Relaxed structures: CdZn4STe4

Films of CdZn4STe4 with (100) faces were cut to different thicknesses. Each has the bulk's composition, and bare surfaces. Indices refer to the conventional cell of the ordered crystal (Imm2). The in-plane lattice was held at the bulk's, and all atoms relaxed.

The (100) surface of CdZn4STe4 (Imm2), 4.3 Å film, relaxed in PBE (VASP):
20
Lattice="6.1314 0 0 0 21.5441 0 0 0 15.1716" pbc="T T F"
Te 1.708 8.434 5.917
Te 1.708 13.11 5.917
Te 1.716 4.107 6.381
Te 1.716 17.438 6.381
Cd 2.942 10.772 6.829
S 1.934 0 6.925
Zn 2.81 6.376 7.13
Zn 2.81 15.168 7.13
Zn 2.825 2.029 7.572
Zn 5.891 8.743 7.6
Zn 5.891 12.801 7.6
Zn 2.825 19.515 7.572
Zn 5.875 4.396 8.041
Zn 5.875 17.148 8.041
S 5 10.772 8.246
Cd 6.008 0 8.343
Te 4.781 6.665 8.791
Te 4.781 14.879 8.791
Te 4.774 2.338 9.255
Te 4.774 19.206 9.255

The (100) surface of CdZn4STe4 (Imm2), 6.5 Å film, relaxed in PBE (VASP):
30
Lattice="6.1314 0 0 0 21.5441 0 0 0 17.3433" pbc="T T F"
Te 1.481 4.174 6.302
Te 1.521 8.544 6.323
Te 1.521 13 6.323
Te 1.481 17.37 6.302
S 1.73 0 6.466
Zn 2.75 1.983 6.956
Zn 2.763 6.34 6.976
Cd 3.083 10.772 6.967
Zn 2.763 15.204 6.976
Zn 2.75 19.562 6.956
Cd 0.379 0 8.672
Te 4.724 2.201 8.672
Zn 0.231 4.341 8.672
Te 4.768 6.517 8.672
Zn 0.232 8.764 8.672
S 5.006 10.772 8.672
Zn 0.232 12.78 8.672
Te 4.768 15.027 8.672
Zn 0.231 17.203 8.672
Te 4.724 19.343 8.672
Zn 2.75 1.983 10.388
Zn 2.763 6.34 10.367
Cd 3.083 10.772 10.376
Zn 2.763 15.204 10.367
Zn 2.75 19.562 10.388
S 1.73 0 10.878
Te 1.481 4.174 11.041
Te 1.521 8.544 11.02
Te 1.521 13 11.02
Te 1.481 17.37 11.041

The (100) surface of CdZn4STe4 (Imm2), 8.7 Å film, relaxed in PBE (VASP):
40
Lattice="6.1314 0 0 0 21.5441 0 0 0 19.5149" pbc="T T F"
Te 1.504 8.519 6.165
Te 1.504 13.025 6.165
Te 1.492 4.128 6.295
Te 1.492 17.416 6.295
S 1.757 0 6.59
Zn 2.687 6.339 7.005
Cd 2.951 10.772 6.986
Zn 2.687 15.205 7.005
Zn 2.749 1.988 7.137
Zn 2.749 19.556 7.137
Zn 0.075 8.759 8.386
Zn 0.075 12.785 8.386
Zn 0.129 4.347 8.56
S 4.92 10.772 8.593
Zn 0.129 17.197 8.56
Cd 0.35 0 8.711
Te 4.688 6.522 8.684
Te 4.688 15.022 8.684
Te 4.68 2.195 8.879
Te 4.68 19.349 8.879
Te 1.614 8.577 10.636
Te 1.614 12.967 10.636
Te 1.622 4.25 10.831
Cd 3.416 10.772 10.804
Te 1.622 17.294 10.831
S 1.854 0 10.922
Zn 3.195 6.425 10.955
Zn 3.195 15.119 10.955
Zn 3.14 2.013 11.128
Zn 3.14 19.531 11.128
Zn 5.815 8.784 12.378
Zn 5.815 12.76 12.378
Cd 6.017 0 12.529
Zn 5.753 4.433 12.51
Zn 5.753 17.111 12.51
S 4.822 10.772 12.925
Te 4.558 6.644 13.22
Te 4.558 14.9 13.22
Te 4.569 2.253 13.35
Te 4.569 19.291 13.35
